Monoclinic Ag2BiSbSe4 from first principles

Ag2BiSbSe4 was built from Li2BiSbS4 (P2/m) by replacing S by Se, then replacing Li by Ag.

We optimised the atoms and lattice with plane-wave HSE06 in our DFT code, keeping the symmetry. For comparison we relaxed it with r2SCAN (our DFT code) and the machine-learned potential MACE-MPA-0.

Computing times, on virtual CPUs of a shared AMD EPYC server
Method | k-points | One run
HSE06 (our DFT code) | 4×6×4 | 54 s on 4 CPUs
r2SCAN (our DFT code) | 4×6×4 | 56 s on 1 CPU
r2SCAN+D3(BJ) (GPAW) | 4×6×4 | not given
LMBJ (VASP) | 4×6×4 | not given
SCAN0 (VASP) | 3×4×3 | not given
G0W0@HSE06 (VASP) | 2×4×2 | not given
MACE-MPA-0 | n/a | under 1 s on 1 CPU
One run is the wall time to compute the 8-atom cell from scratch, at fixed geometry with those k-points, plus any analysis of its bands, orbitals and charges, which differs between methods. Semilocal runs correct the energies, forces and stresses of SCAN0 (VASP) for a coarse k-mesh, and a single run's time leaves them out.

A machine-learned potential finds that this structure, once disturbed, distorts and gains at least 11 meV per atom. Spin-orbit coupling is left out of the properties listed below, though the crystal holds Bi and Sb.

The crystal is monoclinic (P2/m). Its primitive cell in POSCAR format:
Ag2BiSbSe4
1.0
7.0206 0 0.0095
0 4.1332 0
-2.411 0 6.7258
Ag Se Sb Bi
2 4 1 1
Direct
0 0 0
0 0.5 0.5
0.2449 0 0.7442
0.7551 0 0.2558
0.248 0.5 0.2551
0.752 0.5 0.7449
0.5 0 0.5
0.5 0.5 0

Ag has 6 Se at 2.85 to 2.91 Å; Bi has 6 Se at 2.94 Å; Sb has 6 Se at 2.89 to 2.90 Å.

Band gap (eV): HSE06 gives 0.37, r2SCAN gives 0.13
Formation energy (eV/atom): HSE06 gives −0.249, r2SCAN gives −0.262, MACE-MPA-0 gives −0.241
Volume per atom (Å³): HSE06 gives 24.41, r2SCAN gives 24.37, MACE-MPA-0 gives 24.86
Bulk modulus (GPa): MACE-MPA-0 gives 53
Shear modulus (GPa): MACE-MPA-0 gives 16
Debye temperature from elasticity (K): MACE-MPA-0 gives 169

SCAN0 typically makes a semiconductor's gap 0.7 eV too wide. The hybrid SCAN0 in the program VASP disagrees on the band gap, giving 1.02 eV.

At 0 K, HSE06 finds it unstable, with imaginary vibration at the zone centre (down to 43i cm⁻¹), though PBEsol in our DFT code finds no imaginary vibration at the zone centre.